Crystal record: AgH4WNSe4 (I-4)

This crystal was built from AgH4WNS4 (I-4) by replacing S by Se.

Method
Structure relaxed by HSE06+D3 in the program VASP. Relaxed separately: r2SCAN+D3(BJ) (VASP) and the machine-learned potential PET-OMAD-S+D3(BJ).

Computing times, on virtual CPUs of a shared AMD EPYC server
Method | k-points | One run
HSE06+D3 (VASP) | 3×3×3 | 5.7 min on 12 CPUs
r2SCAN+D3(BJ) (VASP) | 6×6×6 | 4.3 min on 2 CPUs
TASK (VASP) | 6×6×6 | 9.4 min on 1 CPU
mBJ (VASP) | 6×6×6 | 27 min on 1 CPU
DD-RSH-CAM (VASP) | 3×3×3 | 6.2 min on 8 CPUs
HSE06+BSE (VASP) | 6×6×6 | 66 min on 16 CPUs
PET-OMAD-S+D3(BJ) | n/a | under 1 s on 1 CPU
One run is the wall time to compute the 11-atom cell from scratch, at fixed geometry with those k-points, plus any analysis of its bands, orbitals and charges, which differs between methods. One run of DD-RSH-CAM (VASP) leaves out the run for its permittivity. Semilocal runs correct the energies, forces and stresses of HSE06+D3 (VASP) for a coarse k-mesh, and a single run's time leaves them out. The time of a method with +BSE in its name includes its semilocal bands and screening, but not the run whose gap it borrows.

Spin-orbit coupling is left out of the properties listed below, though the crystal holds W. Optical values are for the mean permittivity over polarisations, from direct transitions, broadened by 0.1 eV or more, and lack excitons, local fields and phonons. They have a k-mesh of their own (8×8×8), which can leave them a few per cent off. For HSE06+D3 they come from its own bands, often on a coarser mesh. The onset of absorption is not the band gap. In tests on known crystals, it was typically 23% too low in PBEsol and 8% too low in r2SCAN, but 9% too high with the hybrid HSE06. HSE06+D3 (VASP): In tests on layered crystals, this functional mostly had a layer's own lattice within 1%, but put the layers 2 to 3% too far apart. The HSE06+D3 k-mesh is coarse, which can put its gap about 0.05 eV off.

Properties
Method | Band gap (eV) | Formation energy (eV/atom) | Volume per atom (Å³) | Onset of strong absorption (10 per μm), in eV
HSE06+D3 | 1.93 | n/a | 18.54 | 2.30
r2SCAN+D3(BJ) | 1.36 | −0.352 | 18.20 | 1.73
PET-OMAD-S+D3(BJ) | n/a | n/a | 16.45 | n/a

In HSE06+D3 the gap is indirect. Excitons were added by the Bethe-Salpeter equation (HSE06+BSE, in VASP), on r2SCAN bands moved rigidly to the gap of HSE06+D3. In tests, such excitons' binding energies lay 10 to 90% above those of published calculations. The ions are held still. In a polar crystal their screening weakens the real binding, at times severalfold if it is well under 1 eV. HSE06's gap is often 1 to 3 eV too narrow in a wide-gap crystal, and about 1 eV in a thin film, which puts the excitons too low by as much, and an index up to 15% too high. In HSE06+BSE, the lowest direct exciton's binding energy is 0.57 eV, the lowest bright exciton's energy is 1.89 eV and the onset of strong absorption is 1.82 eV. The binding energy counts from the smallest direct gap, and that exciton is dark or weak.

Stability
At 0 K, PET-OMAD-S+D3(BJ) finds it unstable, with imaginary vibration at the zone centre (down to 195i cm⁻¹).

Structure
The crystal is tetragonal (I-4). Its primitive cell in JSON:
{"lattice_angstrom": [[-4.1311, 4.1311, 2.9869], [4.1311, -4.1311, 2.9869], [4.1311, 4.1311, -2.9869]], "species": ["H", "H", "H", "H", "N", "Se", "Se", "Se", "Se", "Ag", "W"], "fractional": [[0.6898, 0.0573, 0.4414], [0.7516, 0.3102, 0.3675], [0.6159, 0.2484, 0.5586], [0.9427, 0.3841, 0.6325], [0.75, 0.25, 0.5], [0.413, 0.0864, 0.9169], [0.5039, 0.587, 0.6734], [0.1695, 0.4961, 0.0831], [0.9136, 0.8305, 0.3266], [0.0, 0.0, 0.0], [0.5, 0.5, 0.0]]}